Relaxed structures: VNiSi

In VNiSi, one V atom in 8 was replaced by Ti, Nb or Ta. All runs used one cell of 24 atoms, in which the atoms and the lattice relaxed.

Ti substituting for V in VNiSi (F-43m), 1 in 8, spin-polarized, relaxed in PBE (VASP):
{"group": "F-43m", "cell": {"a": 10.986}, "sites": [["Ni", "16e", 0.1232, 0.1232, 0.1232], ["Ni", "16e", 0.1248, 0.1248, 0.6248], ["Si", "4a", 0, 0, 0], ["Si", "4b", 0, 0, 0.5], ["Si", "24g", 0.0026, 0.25, 0.25], ["Ti", "4d", 0.25, 0.25, 0.75], ["V", "4c", 0.25, 0.25, 0.25], ["V", "24f", 0, 0, 0.2502]]}

Nb substituting for V in VNiSi (F-43m), 1 in 8, spin-polarized, relaxed in PBE (VASP):
{"group": "F-43m", "cell": {"a": 11.021}, "sites": [["Nb", "4d", 0.25, 0.25, 0.75], ["Ni", "16e", 0.1236, 0.1236, 0.1236], ["Ni", "16e", 0.1242, 0.1242, 0.6242], ["Si", "4a", 0, 0, 0], ["Si", "4b", 0, 0, 0.5], ["Si", "24g", 0.004, 0.25, 0.25], ["V", "4c", 0.25, 0.25, 0.25], ["V", "24f", 0, 0, 0.2497]]}

Ta substituting for V in VNiSi (F-43m), 1 in 8, spin-polarized, relaxed in PBE (VASP):
{"group": "F-43m", "cell": {"a": 11.024}, "sites": [["Ni", "16e", 0.1234, 0.1234, 0.1234], ["Ni", "16e", 0.1243, 0.1243, 0.6243], ["Si", "4a", 0, 0, 0], ["Si", "4b", 0, 0, 0.5], ["Si", "24g", 0.0039, 0.25, 0.25], ["Ta", "4d", 0.25, 0.25, 0.75], ["V", "4c", 0.25, 0.25, 0.25], ["V", "24f", 0, 0, 0.2498]]}
